Relaxed structures: CsRbTl2I4

One point defect at a time was put into CsRbTl2I4: Rb vacancy; Cs-on-Rb antisite; Tl vacancy (site 2 of 2). The perfect cell has 32 atoms. Its lattice was held, and the atoms relaxed.

CsRbTl2I4 (P2/m), relaxed in r2SCAN:
{"group": "P2/m", "cell": {"a": 8.973, "b": 5.172, "c": 8.984, "beta": 109.37}, "sites": [["Cs", "1a", 0, 0, 0], ["I", "2m", 0.2504, 0, 0.7332], ["I", "2n", 0.2633, 0.5, 0.2718], ["Rb", "1e", 0.5, 0.5, 0], ["Tl", "1f", 0, 0.5, 0.5], ["Tl", "1g", 0.5, 0, 0.5]]}

CsRbTl2I4 (P2/m), relaxed in PBEsol:
{"group": "P2/m", "cell": {"a": 8.782, "b": 5.066, "c": 8.816, "beta": 109.36}, "sites": [["Cs", "1a", 0, 0, 0], ["I", "2m", 0.2487, 0, 0.7307], ["I", "2n", 0.2631, 0.5, 0.2738], ["Rb", "1e", 0.5, 0.5, 0], ["Tl", "1f", 0, 0.5, 0.5], ["Tl", "1g", 0.5, 0, 0.5]]}

CsRbTl2I4 (P2/m), relaxed in r2SCAN+rVV10:
{"group": "P2/m", "cell": {"a": 8.845, "b": 5.094, "c": 8.874, "beta": 109.3}, "sites": [["Cs", "1a", 0, 0, 0], ["I", "2m", 0.2506, 0, 0.7333], ["I", "2n", 0.2635, 0.5, 0.2718], ["Rb", "1e", 0.5, 0.5, 0], ["Tl", "1f", 0, 0.5, 0.5], ["Tl", "1g", 0.5, 0, 0.5]]}

A neutral Rb vacancy in CsRbTl2I4 (P2/m), 32-atom cell, relaxed in r2SCAN:
{"group": "C2/m", "cell": {"a": 17.946, "b": 20.69, "c": 10.38, "beta": 125.26}, "sites": [["Cs", "8j", 0.2413, 0.1222, 0.9966], ["I", "4i", 0.2376, 0.5, 0.7101], ["I", "4i", 0.2462, 0, 0.7251], ["I", "8j", 0.0037, 0.3754, 0.2583], ["I", "8j", 0.017, 0.1336, 0.2931], ["I", "8j", 0.2447, 0.2488, 0.7272], ["Rb", "2b", 0, 0.5, 0], ["Rb", "4g", 0, 0.2473, 0], ["Tl", "2c", 0, 0, 0.5], ["Tl", "2d", 0, 0.5, 0.5], ["Tl", "4h", 0, 0.2524, 0.5], ["Tl", "8j", 0.2474, 0.3754, 0.4993]]}

A neutral Rb vacancy in CsRbTl2I4 (P2/m), 32-atom cell, relaxed in PBEsol:
{"group": "C2/m", "cell": {"a": 17.564, "b": 20.263, "c": 10.174, "beta": 125.17}, "sites": [["Cs", "8j", 0.2415, 0.1223, 0.9965], ["I", "4i", 0.2376, 0.5, 0.7094], ["I", "4i", 0.2452, 0, 0.7225], ["I", "8j", 0.0048, 0.3758, 0.2612], ["I", "8j", 0.0176, 0.133, 0.295], ["I", "8j", 0.2435, 0.2488, 0.7241], ["Rb", "2b", 0, 0.5, 0], ["Rb", "4g", 0, 0.247, 0], ["Tl", "2c", 0, 0, 0.5], ["Tl", "2d", 0, 0.5, 0.5], ["Tl", "4h", 0, 0.2531, 0.5], ["Tl", "8j", 0.2475, 0.3754, 0.4996]]}

A neutral Rb vacancy in CsRbTl2I4 (P2/m), 32-atom cell, relaxed in r2SCAN+rVV10:
{"group": "C2/m", "cell": {"a": 17.69, "b": 20.376, "c": 10.251, "beta": 125.22}, "sites": [["Cs", "8j", 0.2386, 0.1213, 0.9942], ["I", "4i", 0.2409, 0.5, 0.7102], ["I", "4i", 0.2472, 0, 0.7228], ["I", "8j", 0.0022, 0.3752, 0.2566], ["I", "8j", 0.0205, 0.1298, 0.2906], ["I", "8j", 0.2457, 0.2484, 0.7286], ["Rb", "2b", 0, 0.5, 0], ["Rb", "4g", 0, 0.2467, 0], ["Tl", "2c", 0, 0, 0.5], ["Tl", "2d", 0, 0.5, 0.5], ["Tl", "4h", 0, 0.251, 0.5], ["Tl", "8j", 0.2454, 0.3746, 0.4978]]}

A neutral Cs-on-Rb antisite in CsRbTl2I4 (P2/m), 32-atom cell, relaxed in r2SCAN:
{"group": "C2/m", "cell": {"a": 17.946, "b": 20.69, "c": 10.38, "beta": 125.26}, "sites": [["Cs", "2a", 0, 0, 0], ["Cs", "8j", 0.2495, 0.3748, 0.0003], ["I", "4i", 0.2403, 0.5, 0.7226], ["I", "4i", 0.2451, 0, 0.7277], ["I", "8j", 0.0084, 0.1287, 0.2735], ["I", "8j", 0.0088, 0.3759, 0.2646], ["I", "8j", 0.2465, 0.2505, 0.7289], ["Rb", "2b", 0, 0.5, 0], ["Rb", "4g", 0, 0.2505, 0], ["Tl", "2c", 0, 0, 0.5], ["Tl", "2d", 0, 0.5, 0.5], ["Tl", "4h", 0, 0.2528, 0.5], ["Tl", "8j", 0.2494, 0.3746, 0.4983]]}

A neutral Cs-on-Rb antisite in CsRbTl2I4 (P2/m), 32-atom cell, relaxed in PBEsol:
{"group": "C2/m", "cell": {"a": 17.564, "b": 20.263, "c": 10.174, "beta": 125.17}, "sites": [["Cs", "2a", 0, 0, 0], ["Cs", "8j", 0.2496, 0.3748, 0.0003], ["I", "4i", 0.2401, 0.5, 0.7214], ["I", "4i", 0.2441, 0, 0.7258], ["I", "8j", 0.0089, 0.1283, 0.2754], ["I", "8j", 0.0093, 0.3759, 0.2673], ["I", "8j", 0.2453, 0.2504, 0.7268], ["Rb", "2b", 0, 0.5, 0], ["Rb", "4g", 0, 0.2504, 0], ["Tl", "2c", 0, 0, 0.5], ["Tl", "2d", 0, 0.5, 0.5], ["Tl", "4h", 0, 0.2527, 0.5], ["Tl", "8j", 0.2496, 0.3747, 0.4987]]}

A neutral Cs-on-Rb antisite in CsRbTl2I4 (P2/m), 32-atom cell, relaxed in r2SCAN+rVV10:
{"group": "C2/m", "cell": {"a": 17.69, "b": 20.376, "c": 10.251, "beta": 125.22}, "sites": [["Cs", "2a", 0, 0, 0], ["Cs", "8j", 0.2496, 0.3749, 0.0003], ["I", "4i", 0.2404, 0.5, 0.7224], ["I", "4i", 0.2452, 0, 0.7277], ["I", "8j", 0.0085, 0.1289, 0.2739], ["I", "8j", 0.0089, 0.376, 0.2643], ["I", "8j", 0.2465, 0.2505, 0.7288], ["Rb", "2b", 0, 0.5, 0], ["Rb", "4g", 0, 0.2503, 0], ["Tl", "2c", 0, 0, 0.5], ["Tl", "2d", 0, 0.5, 0.5], ["Tl", "4h", 0, 0.2536, 0.5], ["Tl", "8j", 0.2497, 0.3746, 0.4986]]}

A neutral Tl vacancy (site 2 of 2) in CsRbTl2I4 (P2/m), 32-atom cell, spin-polarized, relaxed in r2SCAN:
{"group": "C2/m", "cell": {"a": 17.946, "b": 20.69, "c": 10.38, "beta": 125.26}, "sites": [["Cs", "2a", 0, 0, 0], ["Cs", "2b", 0, 0.5, 0], ["Cs", "4g", 0, 0.2532, 0], ["I", "4i", 0.2423, 0.5, 0.7337], ["I", "4i", 0.2456, 0, 0.7321], ["I", "8j", 0.0003, 0.3726, 0.276], ["I", "8j", 0.0081, 0.1314, 0.2776], ["I", "8j", 0.2355, 0.2504, 0.7302], ["Rb", "8j", 0.245, 0.1229, 0.9913], ["Tl", "2d", 0, 0.5, 0.5], ["Tl", "4h", 0, 0.2455, 0.5], ["Tl", "8j", 0.2477, 0.1223, 0.5034]]}

A neutral Tl vacancy (site 2 of 2) in CsRbTl2I4 (P2/m), 32-atom cell, spin-polarized, relaxed in PBEsol:
{"group": "C2/m", "cell": {"a": 17.564, "b": 20.263, "c": 10.174, "beta": 125.17}, "sites": [["Cs", "2a", 0, 0, 0], ["Cs", "2b", 0, 0.5, 0], ["Cs", "4g", 0, 0.2534, 0], ["I", "4i", 0.2414, 0.5, 0.7312], ["I", "4i", 0.2451, 0, 0.7294], ["I", "8j", 0.0014, 0.3725, 0.279], ["I", "8j", 0.0096, 0.1314, 0.279], ["I", "8j", 0.2351, 0.2505, 0.7276], ["Rb", "8j", 0.2447, 0.123, 0.9907], ["Tl", "2d", 0, 0.5, 0.5], ["Tl", "4h", 0, 0.2457, 0.5], ["Tl", "8j", 0.2484, 0.1228, 0.5031]]}

A neutral Tl vacancy (site 2 of 2) in CsRbTl2I4 (P2/m), 32-atom cell, spin-polarized, relaxed in r2SCAN+rVV10:
{"group": "C2/m", "cell": {"a": 17.69, "b": 20.376, "c": 10.251, "beta": 125.22}, "sites": [["Cs", "2a", 0, 0, 0], ["Cs", "2b", 0, 0.5, 0], ["Cs", "4g", 0, 0.2504, 0], ["I", "4i", 0.2416, 0.5, 0.7328], ["I", "4i", 0.243, 0, 0.7301], ["I", "8j", 0.0006, 0.3718, 0.2754], ["I", "8j", 0.0077, 0.1286, 0.2811], ["I", "8j", 0.2358, 0.251, 0.7307], ["Rb", "8j", 0.2455, 0.1228, 0.9914], ["Tl", "2d", 0, 0.5, 0.5], ["Tl", "4h", 0, 0.245, 0.5], ["Tl", "8j", 0.2486, 0.1227, 0.5042]]}
